Relaxed structures: TaNbO5

One point defect at a time was put into TaNbO5: O vacancy (site 6 of 6); Nb vacancy; Ta vacancy. The perfect cell has 28 atoms. Its lattice was held, and the atoms relaxed.

A neutral O vacancy (site 6 of 6) in TaNbO5 (P2/m), 28-atom cell, spin-polarized, relaxed in PBEsol (VASP):
{"group": "C2/m", "cell": {"a": 11.363, "b": 7.117, "c": 13.254, "beta": 115.32}, "sites": [["Nb", "4i", 0.0142, 0, 0.8612], ["Nb", "4i", 0.0398, 0.5, 0.8753], ["O", "2a", 0, 0, 0], ["O", "2b", 0, 0.5, 0], ["O", "2d", 0, 0.5, 0.5], ["O", "4i", 0.0824, 0, 0.7388], ["O", "4i", 0.0869, 0.5, 0.7378], ["O", "4i", 0.1402, 0.5, 0.222], ["O", "4i", 0.1581, 0, 0.2461], ["O", "8j", 0.0948, 0.2429, 0.895], ["O", "8j", 0.1767, 0.2355, 0.6016], ["Ta", "4i", 0.1546, 0.5, 0.6379], ["Ta", "4i", 0.1907, 0, 0.6711]]}

A neutral Nb vacancy in TaNbO5 (P2/m), 28-atom cell, spin-polarized, relaxed in PBEsol (VASP):
27
Lattice="-5.6815 3.5585 -0.0013 5.6815 3.5585 0.0013 -0.0098 -3.5585 -11.9807" pbc="T T T"
O -0.05 -1.779 -11.919
O -1.498 -0.044 -10.64
O 4.184 0.044 -10.639
Nb -0.881 1.779 -10.41
Nb -0.94 -1.779 -10.146
O 0.594 1.779 -9.246
O 0.509 -1.779 -9.111
O -2.433 1.779 -9.068
O 3.406 1.779 -8.636
Ta -3.642 1.779 -7.718
Ta 1.831 1.779 -7.719
O 1.333 -0.039 -7.337
O 1.333 3.598 -7.337
O -2.413 1.779 -6.267
O 2.497 1.779 -5.849
O -1.195 -0.13 -4.728
O -1.195 3.689 -4.728
Ta -1.724 1.779 -4.432
Ta 3.647 1.779 -4.36
O -3.204 1.779 -3.519
O -0.378 5.338 -3.053
O -0.375 1.779 -2.984
O 2.546 1.779 -2.852
Nb 0.974 1.779 -1.733
O 1.053 3.337 -0.725
O -4.629 3.78 -0.726
O -0.371 5.338 -0.152

A neutral Ta vacancy in TaNbO5 (P2/m), 28-atom cell, spin-polarized, relaxed in PBEsol (VASP):
27
Lattice="-5.6815 3.5585 -0.0013 5.6815 3.5585 0.0013 -0.0098 -3.5585 -11.9807" pbc="T T T"
O 0.34 -1.779 -11.77
O -1.5 -0.025 -10.588
O 4.181 0.025 -10.586
Nb -0.79 -1.779 -10.273
Nb -0.995 1.779 -10.204
O 0.55 1.779 -9.263
O 0.461 -1.779 -8.964
O 3.361 1.779 -8.843
O -2.251 1.779 -8.661
Ta 1.913 1.779 -7.78
Ta -3.752 1.779 -7.558
O 1.327 0.028 -7.307
O 1.327 3.531 -7.307
O 2.819 1.779 -6.047
O -3.219 1.779 -5.756
O -1.442 -0.173 -5.217
O -1.442 3.732 -5.217
Ta 3.777 1.779 -4.319
O 2.331 1.779 -3.145
O -3.334 1.779 -3.047
O -0.463 5.338 -3.029
O -0.44 1.779 -2.506
Nb 1.045 1.779 -1.659
Nb 0.755 5.338 -1.627
O -4.08 3.429 -1.352
O 1.601 3.688 -1.351
O -0.27 5.338 -0.057
